Relaxed structures: Sc2Si2O7

Films of Sc2Si2O7 with (110) faces were cut to different thicknesses. Each has the bulk's composition, and bare surfaces. The in-plane lattice was held at the bulk's, and all atoms relaxed.

The (110) surface of Sc2Si2O7 (C2/m), 5.1 Å film, relaxed in PBEsol (GPAW):
11
Lattice="4.7131 0.0007 0 -0.7102 5.3009 0 0 0 17.0322" pbc="T T F"
O 1.471 1.048 6.507
O 3.277 3.299 6.491
Sc -0.093 4.636 7.096
Si 2.28 2.252 7.267
O 1.176 3.32 7.992
O 3.068 1.521 8.516
O -0.464 5.022 9.04
Si 3.855 0.79 9.765
Sc 0.805 3.706 9.936
O -0.049 1.993 10.525
O 2.148 5.044 10.541

The (110) surface of Sc2Si2O7 (C2/m), 10.2 Å film, relaxed in PBEsol (GPAW):
22
Lattice="4.7131 0.0007 0 -0.7102 5.3009 0 0 0 22.1092" pbc="T T F"
O 3.205 3.361 6.418
O 1.53 1.017 6.668
Sc -0.081 4.576 7.108
Si 2.299 2.316 7.301
O 1.172 3.308 8.078
O 3.302 1.773 8.501
O 4.001 4.853 8.981
Si 3.804 0.752 9.664
Sc 0.689 3.61 10.095
O 2.515 0.084 10.432
O 0.023 1.697 10.642
O 2.11 2.865 11.467
O -0.381 4.478 11.677
Sc 1.445 0.951 12.014
Si 3.043 3.81 12.445
O 2.136 5.01 13.128
O 3.545 2.789 13.608
O 0.962 1.253 14.032
Si -0.165 2.246 14.808
Sc 1.504 5.286 15.001
O 0.604 3.545 15.441
O 3.642 1.201 15.691

The (110) surface of Sc2Si2O7 (C2/m), 15.2 Å film, relaxed in PBEsol (GPAW):
33
Lattice="4.7131 0.0007 0 -0.7102 5.3009 0 0 0 27.1862" pbc="T T F"
O 3.192 3.35 6.414
O 1.514 1.016 6.653
Sc -0.092 4.572 7.088
Si 2.281 2.31 7.297
O 1.155 3.308 8.07
O 3.261 1.768 8.515
O 3.997 4.866 8.954
Si 3.804 0.753 9.666
Sc 0.684 3.623 10.087
O 2.523 0.078 10.451
O 0.022 1.725 10.62
O 2.078 2.869 11.565
O -0.452 4.547 11.575
Sc 1.415 0.938 12.023
Si 3.022 3.899 12.439
O 2.081 5.03 13.183
O 3.779 3.041 13.593
O 0.764 1.052 14.004
Si -0.177 2.183 14.747
Sc 1.43 5.144 15.163
O 3.297 1.535 15.611
O 0.768 3.213 15.621
O 2.823 4.357 16.566
O 1.032 0.704 16.735
Sc 2.161 2.459 17.099
Si 4.465 0.029 17.521
O 3.562 1.217 18.232
O -0.416 4.314 18.672
O 1.69 2.774 19.116
Si 0.564 3.772 19.889
Sc 2.937 1.51 20.098
O 1.331 5.066 20.533
O -0.347 2.732 20.772
